Relaxed structures: Zn2SSe

Biaxial strain was applied to Zn2SSe in the (0001) plane. Positive strain is tensile. The atoms and the rest of the lattice relaxed, so that the only stress is the imposed one.

Zn2SSe (P3m1), relaxed in PBEsol (VASP):
{"group": "P3m1", "cell": {"a": 3.886, "c": 19.084}, "sites": [["S", "1a", 0, 0, 0.121], ["S", "1a", 0, 0, 0.628], ["S", "1b", "1/3", "2/3", 0.9608], ["Se", "1b", "1/3", "2/3", 0.2864], ["Se", "1c", "2/3", "1/3", 0.4598], ["Se", "1c", "2/3", "1/3", 0.7933], ["Zn", "1a", 0, 0, 0.5063], ["Zn", "1a", 0, 0, 0.9988], ["Zn", "1b", "1/3", "2/3", 0.1584], ["Zn", "1b", "1/3", "2/3", 0.8394], ["Zn", "1c", "2/3", "1/3", 0.3324], ["Zn", "1c", "2/3", "1/3", 0.6654]]}

Zn2SSe (P3m1), relaxed in LDA (CP2K):
{"group": "P3m1", "cell": {"a": 3.85, "c": 18.918}, "sites": [["S", "1a", 0, 0, 0.121], ["S", "1a", 0, 0, 0.628], ["S", "1b", "1/3", "2/3", 0.9609], ["Se", "1b", "1/3", "2/3", 0.2863], ["Se", "1c", "2/3", "1/3", 0.4597], ["Se", "1c", "2/3", "1/3", 0.7933], ["Zn", "1a", 0, 0, 0.5063], ["Zn", "1a", 0, 0, 0.9987], ["Zn", "1b", "1/3", "2/3", 0.1584], ["Zn", "1b", "1/3", "2/3", 0.8395], ["Zn", "1c", "2/3", "1/3", 0.3323], ["Zn", "1c", "2/3", "1/3", 0.6655]]}

Zn2SSe (P3m1), +1.5% biaxial strain in the (0001) plane, relaxed in PBEsol (VASP):
{"group": "P3m1", "cell": {"a": 3.944, "c": 18.905}, "sites": [["S", "1a", 0, 0, 0.1217], ["S", "1a", 0, 0, 0.6287], ["S", "1b", "1/3", "2/3", 0.9614], ["Se", "1b", "1/3", "2/3", 0.2872], ["Se", "1c", "2/3", "1/3", 0.4605], ["Se", "1c", "2/3", "1/3", 0.7941], ["Zn", "1a", 0, 0, 0.5056], ["Zn", "1a", 0, 0, 0.9981], ["Zn", "1b", "1/3", "2/3", 0.1577], ["Zn", "1b", "1/3", "2/3", 0.8387], ["Zn", "1c", "2/3", "1/3", 0.3315], ["Zn", "1c", "2/3", "1/3", 0.6648]]}

Zn2SSe (P3m1), +1.5% biaxial strain in the (0001) plane, relaxed in LDA (CP2K):
{"group": "P3m1", "cell": {"a": 3.908, "c": 18.738}, "sites": [["S", "1a", 0, 0, 0.1217], ["S", "1a", 0, 0, 0.6287], ["S", "1b", "1/3", "2/3", 0.9615], ["Se", "1b", "1/3", "2/3", 0.2871], ["Se", "1c", "2/3", "1/3", 0.4604], ["Se", "1c", "2/3", "1/3", 0.7941], ["Zn", "1a", 0, 0, 0.5055], ["Zn", "1a", 0, 0, 0.9982], ["Zn", "1b", "1/3", "2/3", 0.1578], ["Zn", "1b", "1/3", "2/3", 0.8387], ["Zn", "1c", "2/3", "1/3", 0.3315], ["Zn", "1c", "2/3", "1/3", 0.6648]]}

Zn2SSe (P3m1), +3% biaxial strain in the (0001) plane, relaxed in PBEsol (VASP):
{"group": "P3m1", "cell": {"a": 4.002, "c": 18.73}, "sites": [["S", "1a", 0, 0, 0.1224], ["S", "1a", 0, 0, 0.6292], ["S", "1b", "1/3", "2/3", 0.9621], ["Se", "1b", "1/3", "2/3", 0.2879], ["Se", "1c", "2/3", "1/3", 0.4611], ["Se", "1c", "2/3", "1/3", 0.7948], ["Zn", "1a", 0, 0, 0.5048], ["Zn", "1a", 0, 0, 0.9978], ["Zn", "1b", "1/3", "2/3", 0.1572], ["Zn", "1b", "1/3", "2/3", 0.8379], ["Zn", "1c", "2/3", "1/3", 0.3307], ["Zn", "1c", "2/3", "1/3", 0.6641]]}

Zn2SSe (P3m1), +3% biaxial strain in the (0001) plane, relaxed in LDA (CP2K):
{"group": "P3m1", "cell": {"a": 3.966, "c": 18.564}, "sites": [["S", "1a", 0, 0, 0.1224], ["S", "1a", 0, 0, 0.6293], ["S", "1b", "1/3", "2/3", 0.9621], ["Se", "1b", "1/3", "2/3", 0.2879], ["Se", "1c", "2/3", "1/3", 0.4611], ["Se", "1c", "2/3", "1/3", 0.7948], ["Zn", "1a", 0, 0, 0.5048], ["Zn", "1a", 0, 0, 0.9977], ["Zn", "1b", "1/3", "2/3", 0.1572], ["Zn", "1b", "1/3", "2/3", 0.8379], ["Zn", "1c", "2/3", "1/3", 0.3307], ["Zn", "1c", "2/3", "1/3", 0.6642]]}

Zn2SSe (P3m1), +4.5% biaxial strain in the (0001) plane, relaxed in PBEsol (VASP):
{"group": "P3m1", "cell": {"a": 4.061, "c": 18.565}, "sites": [["S", "1a", 0, 0, 0.1231], ["S", "1a", 0, 0, 0.6297], ["S", "1b", "1/3", "2/3", 0.9625], ["Se", "1b", "1/3", "2/3", 0.2887], ["Se", "1c", "2/3", "1/3", 0.4617], ["Se", "1c", "2/3", "1/3", 0.7954], ["Zn", "1a", 0, 0, 0.5041], ["Zn", "1a", 0, 0, 0.9974], ["Zn", "1b", "1/3", "2/3", 0.1568], ["Zn", "1b", "1/3", "2/3", 0.8371], ["Zn", "1c", "2/3", "1/3", 0.33], ["Zn", "1c", "2/3", "1/3", 0.6635]]}

Zn2SSe (P3m1), +4.5% biaxial strain in the (0001) plane, relaxed in LDA (CP2K):
{"group": "P3m1", "cell": {"a": 4.024, "c": 18.397}, "sites": [["S", "1a", 0, 0, 0.123], ["S", "1a", 0, 0, 0.6298], ["S", "1b", "1/3", "2/3", 0.9626], ["Se", "1b", "1/3", "2/3", 0.2886], ["Se", "1c", "2/3", "1/3", 0.4617], ["Se", "1c", "2/3", "1/3", 0.7955], ["Zn", "1a", 0, 0, 0.5041], ["Zn", "1a", 0, 0, 0.9972], ["Zn", "1b", "1/3", "2/3", 0.1567], ["Zn", "1b", "1/3", "2/3", 0.8372], ["Zn", "1c", "2/3", "1/3", 0.33], ["Zn", "1c", "2/3", "1/3", 0.6636]]}

Zn2SSe (P3m1), +4.5% biaxial strain in the (0001) plane, other dimensions held, relaxed in PBEsol (VASP):
{"group": "P3m1", "cell": {"a": 4.061, "c": 19.083}, "sites": [["S", "1a", 0, 0, 0.122], ["S", "1a", 0, 0, 0.6286], ["S", "1b", "1/3", "2/3", 0.9615], ["Se", "1b", "1/3", "2/3", 0.2879], ["Se", "1c", "2/3", "1/3", 0.4609], ["Se", "1c", "2/3", "1/3", 0.7945], ["Zn", "1a", 0, 0, 0.5049], ["Zn", "1a", 0, 0, 0.9982], ["Zn", "1b", "1/3", "2/3", 0.1578], ["Zn", "1b", "1/3", "2/3", 0.838], ["Zn", "1c", "2/3", "1/3", 0.3311], ["Zn", "1c", "2/3", "1/3", 0.6645]]}

Zn2SSe (P3m1), +4.5% biaxial strain in the (0001) plane, other dimensions held, relaxed in LDA (CP2K):
{"group": "P3m1", "cell": {"a": 4.024, "c": 18.918}, "sites": [["S", "1a", 0, 0, 0.1219], ["S", "1a", 0, 0, 0.6287], ["S", "1b", "1/3", "2/3", 0.9615], ["Se", "1b", "1/3", "2/3", 0.2878], ["Se", "1c", "2/3", "1/3", 0.4609], ["Se", "1c", "2/3", "1/3", 0.7947], ["Zn", "1a", 0, 0, 0.505], ["Zn", "1a", 0, 0, 0.9981], ["Zn", "1b", "1/3", "2/3", 0.1577], ["Zn", "1b", "1/3", "2/3", 0.8381], ["Zn", "1c", "2/3", "1/3", 0.331], ["Zn", "1c", "2/3", "1/3", 0.6646]]}
